Relaxed structures: MgMnSi

In MgMnSi, every Mg atom was replaced by Zn, Ag or Cd. Each began in the structure of MgMnSi, and the atoms and the lattice relaxed within its symmetry.

MgMnSi (P4/nmm), spin-polarized, relaxed in r2SCAN (our DFT code):
{"group": "P4/nmm", "origin": 2, "cell": {"a": 3.838, "c": 6.426}, "sites": [["Mg", "2c", 0.25, 0.25, 0.6629], ["Mn", "2a", 0.25, 0.75, 0], ["Si", "2c", 0.25, 0.25, 0.2305]]}

MgMnSi (P4/nmm), spin-polarized, relaxed in HSE06 (our DFT code) (doubtful):
{"group": "P4/nmm", "origin": 2, "cell": {"a": 4.043, "c": 6.595}, "sites": [["Mg", "2c", 0.25, 0.25, 0.6558], ["Mn", "2a", 0.25, 0.75, 0], ["Si", "2c", 0.25, 0.25, 0.2456]]}

ZnMnSi (P4/nmm), spin-polarized, not the ground state, relaxed in PBEsol (our DFT code):
{"group": "P4/nmm", "origin": 2, "cell": {"a": 3.688, "c": 5.856}, "sites": [["Mn", "2a", 0.25, 0.75, 0], ["Si", "2c", 0.25, 0.25, 0.2599], ["Zn", "2c", 0.25, 0.25, 0.6782]]}

ZnMnSi (P4/nmm), spin-polarized, not the ground state, relaxed in rVV10 (VASP):
{"group": "P4/nmm", "origin": 2, "cell": {"a": 3.77, "c": 5.926}, "sites": [["Mn", "2a", 0.25, 0.75, 0], ["Si", "2c", 0.25, 0.25, 0.2588], ["Zn", "2c", 0.25, 0.25, 0.6765]]}

AgMnSi (P4/nmm), spin-polarized, relaxed in PBEsol (our DFT code):
{"group": "P4/nmm", "origin": 2, "cell": {"a": 3.753, "c": 6.117}, "sites": [["Ag", "2c", 0.25, 0.25, 0.6474], ["Mn", "2a", 0.25, 0.75, 0], ["Si", "2c", 0.25, 0.25, 0.2321]]}

AgMnSi (P4/nmm), spin-polarized, relaxed in rVV10 (VASP):
{"group": "P4/nmm", "origin": 2, "cell": {"a": 3.855, "c": 6.196}, "sites": [["Ag", "2c", 0.25, 0.25, 0.6453], ["Mn", "2a", 0.25, 0.75, 0], ["Si", "2c", 0.25, 0.25, 0.2272]]}

AgMnSi (P4/nmm), spin-polarized, relaxed in HSE06 (our DFT code) (doubtful):
{"group": "P4/nmm", "origin": 2, "cell": {"a": 4.006, "c": 6.365}, "sites": [["Ag", "2c", 0.25, 0.25, 0.6591], ["Mn", "2a", 0.25, 0.75, 0], ["Si", "2c", 0.25, 0.25, 0.2575]]}

CdMnSi (P4/nmm), spin-polarized, not the ground state, relaxed in PBEsol (our DFT code):
{"group": "P4/nmm", "origin": 2, "cell": {"a": 3.839, "c": 6.209}, "sites": [["Cd", "2c", 0.25, 0.25, 0.6575], ["Mn", "2a", 0.25, 0.75, 0], ["Si", "2c", 0.25, 0.25, 0.2255]]}

CdMnSi (P4/nmm), spin-polarized, not the ground state, relaxed in rVV10 (VASP):
{"group": "P4/nmm", "origin": 2, "cell": {"a": 3.921, "c": 6.338}, "sites": [["Cd", "2c", 0.25, 0.25, 0.6557], ["Mn", "2a", 0.25, 0.75, 0], ["Si", "2c", 0.25, 0.25, 0.2234]]}

CdMnSi (P4/nmm), spin-polarized, not the ground state, relaxed in HSE06 (our DFT code):
{"group": "P4/nmm", "origin": 2, "cell": {"a": 4.173, "c": 6.412}, "sites": [["Cd", "2c", 0.25, 0.25, 0.6583], ["Mn", "2a", 0.25, 0.75, 0], ["Si", "2c", 0.25, 0.25, 0.2465]]}

CdMnSi (P4/nmm), held on the lattice of MgMnSi, spin-polarized, relaxed in r2SCAN (our DFT code):
{"group": "P4/nmm", "origin": 2, "cell": {"a": 3.837, "c": 6.427}, "sites": [["Cd", "2c", 0.25, 0.25, 0.6559], ["Mn", "2a", 0.25, 0.75, 0], ["Si", "2c", 0.25, 0.25, 0.2316]]}

CdMnSi (P4/nmm), held on the lattice of MgMnSi, spin-polarized, relaxed in PBEsol (our DFT code):
{"group": "P4/nmm", "origin": 2, "cell": {"a": 3.785, "c": 6.328}, "sites": [["Cd", "2c", 0.25, 0.25, 0.6549], ["Mn", "2a", 0.25, 0.75, 0], ["Si", "2c", 0.25, 0.25, 0.2259]]}

CdMnSi (P4/nmm), held on the lattice of MgMnSi, spin-polarized, relaxed in rVV10 (VASP):
{"group": "P4/nmm", "origin": 2, "cell": {"a": 3.836, "c": 6.349}, "sites": [["Cd", "2c", 0.25, 0.25, 0.6533], ["Mn", "2a", 0.25, 0.75, 0], ["Si", "2c", 0.25, 0.25, 0.2258]]}

CdMnSi (P4/nmm), held on the lattice of MgMnSi, spin-polarized, relaxed in HSE06 (our DFT code) (doubtful):
{"group": "P4/nmm", "origin": 2, "cell": {"a": 4.045, "c": 6.593}, "sites": [["Cd", "2c", 0.25, 0.25, 0.6541], ["Mn", "2a", 0.25, 0.75, 0], ["Si", "2c", 0.25, 0.25, 0.2429]]}
